Relaxed structures: MgCr4O8

In MgCr4O8, the spins of the Cr atoms were started parallel, alternating in sign from one plane of Cr to the next, or absent. Indices refer to the conventional cell of the ordered crystal (F-43m). The atoms, the lattice and the sizes of the moments relaxed in each state.

MgCr4O8 (F-43m), spins ferromagnetic, unstable to distortion according to a learned potential, relaxed in PBE (Quantum ESPRESSO):
{"group": "F-43m", "cell": {"a": 8.338}, "sites": [["Cr", "16e", 0.1266, 0.1266, 0.6266], ["Mg", "4c", 0.25, 0.25, 0.25], ["O", "16e", 0.113, 0.113, 0.387], ["O", "16e", 0.143, 0.143, 0.857]]}

MgCr4O8 (started in F-43m), spins alternating (001) planes, relaxed in PBE (Quantum ESPRESSO):
{"group": "I-4m2", "cell": {"a": 5.912, "c": 8.144}, "sites": [["Cr", "8i", 0, 0.2443, 0.378], ["Mg", "2a", 0, 0, 0], ["O", "8i", 0, 0.2148, 0.6152], ["O", "8i", 0, 0.2785, 0.134]]}

MgCr4O8 (F-43m), no spin, relaxed in PBE (Quantum ESPRESSO):
{"group": "F-43m", "cell": {"a": 7.968}, "sites": [["Cr", "16e", 0.139, 0.139, 0.361], ["Mg", "4d", 0.25, 0.25, 0.75], ["O", "16e", 0.1105, 0.1105, 0.6105], ["O", "16e", 0.1242, 0.1242, 0.1242]]}
